Relaxed structures: Hf3Pt2S3Se7

One point defect at a time was put into Hf3Pt2S3Se7: Hf vacancy (site 1 of 3); Pt vacancy (next to 6 S). The perfect cell has 45 atoms. Its lattice was held, and the atoms relaxed.

Hf3Pt2S3Se7 (P3m1), relaxed in r2SCAN+D3(BJ) (VASP):
{"group": "P3m1", "cell": {"a": 3.683, "c": 28.815}, "sites": [["Hf", "1a", 0, 0, 0.0118], ["Hf", "1a", 0, 0, 0.5847], ["Hf", "1a", 0, 0, 0.7937], ["Pt", "1a", 0, 0, 0.2167], ["Pt", "1a", 0, 0, 0.3905], ["S", "1b", "1/3", "2/3", 0.4308], ["S", "1c", "2/3", "1/3", 0.3506], ["S", "1c", "2/3", "1/3", 0.7458], ["Se", "1b", "1/3", "2/3", 0.0667], ["Se", "1b", "1/3", "2/3", 0.2622], ["Se", "1b", "1/3", "2/3", 0.6396], ["Se", "1b", "1/3", "2/3", 0.8493], ["Se", "1c", "2/3", "1/3", 0.1706], ["Se", "1c", "2/3", "1/3", 0.5299], ["Se", "1c", "2/3", "1/3", 0.957]]}

Hf3Pt2S3Se7 (P3m1), relaxed in rev-vdW-DF2 (Quantum ESPRESSO):
{"group": "P3m1", "cell": {"a": 3.691, "c": 28.529}, "sites": [["Hf", "1a", 0, 0, 0.2067], ["Hf", "1a", 0, 0, 0.4158], ["Hf", "1a", 0, 0, 0.9878], ["Pt", "1a", 0, 0, 0.6101], ["Pt", "1a", 0, 0, 0.7823], ["S", "1b", "1/3", "2/3", 0.5689], ["S", "1c", "2/3", "1/3", 0.2554], ["S", "1c", "2/3", "1/3", 0.6509], ["Se", "1b", "1/3", "2/3", 0.1498], ["Se", "1b", "1/3", "2/3", 0.3599], ["Se", "1b", "1/3", "2/3", 0.7358], ["Se", "1b", "1/3", "2/3", 0.9316], ["Se", "1c", "2/3", "1/3", 0.0437], ["Se", "1c", "2/3", "1/3", 0.4719], ["Se", "1c", "2/3", "1/3", 0.8294]]}

A neutral Hf vacancy (site 1 of 3) in Hf3Pt2S3Se7 (P3m1), 45-atom cell, relaxed in r2SCAN+D3(BJ) (VASP):
{"group": "P31m", "cell": {"a": 6.379, "c": 28.815}, "sites": [["Hf", "1a", 0, 0, 0.199], ["Hf", "1a", 0, 0, 0.4143], ["Hf", "2b", "1/3", "2/3", 0.1991], ["Hf", "2b", "1/3", "2/3", 0.4143], ["Hf", "2b", "1/3", "2/3", 0.9821], ["Pt", "1a", 0, 0, 0.6143], ["Pt", "1a", 0, 0, 0.7939], ["Pt", "2b", "1/3", "2/3", 0.6143], ["Pt", "2b", "1/3", "2/3", 0.7933], ["S", "3c", 0, 0.3332, 0.2474], ["S", "3c", 0, 0.3334, 0.6544], ["S", "3c", 0, 0.6667, 0.5739], ["Se", "3c", 0, 0.3259, 0.0328], ["Se", "3c", 0, 0.3333, 0.4694], ["Se", "3c", 0, 0.3361, 0.8397], ["Se", "3c", 0, 0.6662, 0.9269], ["Se", "3c", 0, 0.6664, 0.1435], ["Se", "3c", 0, 0.6667, 0.3594], ["Se", "3c", 0, 0.6675, 0.7476]]}

A neutral Hf vacancy (site 1 of 3) in Hf3Pt2S3Se7 (P3m1), 45-atom cell, relaxed in rev-vdW-DF2 (Quantum ESPRESSO):
{"group": "P31m", "cell": {"a": 6.394, "c": 28.529}, "sites": [["Hf", "1a", 0, 0, 0.5848], ["Hf", "1a", 0, 0, 0.8007], ["Hf", "2b", "1/3", "2/3", 0.0184], ["Hf", "2b", "1/3", "2/3", 0.5848], ["Hf", "2b", "1/3", "2/3", 0.8005], ["Pt", "1a", 0, 0, 0.2076], ["Pt", "1a", 0, 0, 0.3845], ["Pt", "2b", "1/3", "2/3", 0.2083], ["Pt", "2b", "1/3", "2/3", 0.3845], ["S", "3c", 0, 0.3332, 0.4258], ["S", "3c", 0, 0.6666, 0.3436], ["S", "3c", 0, 0.6669, 0.7515], ["Se", "3c", 0, 0.3326, 0.2549], ["Se", "3c", 0, 0.3333, 0.6408], ["Se", "3c", 0, 0.3338, 0.8574], ["Se", "3c", 0, 0.3352, 0.0754], ["Se", "3c", 0, 0.6631, 0.1604], ["Se", "3c", 0, 0.6667, 0.5285], ["Se", "3c", 0, 0.6766, 0.9674]]}

A neutral Pt vacancy (next to 6 S) in Hf3Pt2S3Se7 (P3m1), 45-atom cell, relaxed in r2SCAN+D3(BJ) (VASP):
{"group": "P31m", "cell": {"a": 6.379, "c": 28.815}, "sites": [["Hf", "1a", 0, 0, 0.2081], ["Hf", "1a", 0, 0, 0.4209], ["Hf", "1a", 0, 0, 0.985], ["Hf", "2b", "1/3", "2/3", 0.208], ["Hf", "2b", "1/3", "2/3", 0.4212], ["Hf", "2b", "1/3", "2/3", 0.985], ["Pt", "1a", 0, 0, 0.7758], ["Pt", "2b", "1/3", "2/3", 0.613], ["Pt", "2b", "1/3", "2/3", 0.775], ["S", "3c", 0, 0.3334, 0.2561], ["S", "3c", 0, 0.3617, 0.6557], ["S", "3c", 0, 0.6451, 0.5714], ["Se", "3c", 0, 0.3333, 0.4761], ["Se", "3c", 0, 0.3334, 0.0399], ["Se", "3c", 0, 0.3349, 0.8214], ["Se", "3c", 0, 0.6664, 0.7295], ["Se", "3c", 0, 0.6664, 0.3662], ["Se", "3c", 0, 0.6667, 0.1523], ["Se", "3c", 0, 0.6668, 0.9299]]}

A neutral Pt vacancy (next to 6 S) in Hf3Pt2S3Se7 (P3m1), 45-atom cell, relaxed in rev-vdW-DF2 (Quantum ESPRESSO):
{"group": "P31m", "cell": {"a": 6.394, "c": 28.529}, "sites": [["Hf", "1a", 0, 0, 0.0149], ["Hf", "1a", 0, 0, 0.5789], ["Hf", "1a", 0, 0, 0.7918], ["Hf", "2b", "1/3", "2/3", 0.015], ["Hf", "2b", "1/3", "2/3", 0.5787], ["Hf", "2b", "1/3", "2/3", 0.7919], ["Pt", "1a", 0, 0, 0.2236], ["Pt", "2b", "1/3", "2/3", 0.2241], ["Pt", "2b", "1/3", "2/3", 0.3883], ["S", "3c", 0, 0.3502, 0.43], ["S", "3c", 0, 0.6434, 0.3451], ["S", "3c", 0, 0.6666, 0.743], ["Se", "3c", 0, 0.3332, 0.0711], ["Se", "3c", 0, 0.3332, 0.6347], ["Se", "3c", 0, 0.3333, 0.8488], ["Se", "3c", 0, 0.3343, 0.2708], ["Se", "3c", 0, 0.6656, 0.1768], ["Se", "3c", 0, 0.666, 0.5225], ["Se", "3c", 0, 0.6666, 0.9589]]}
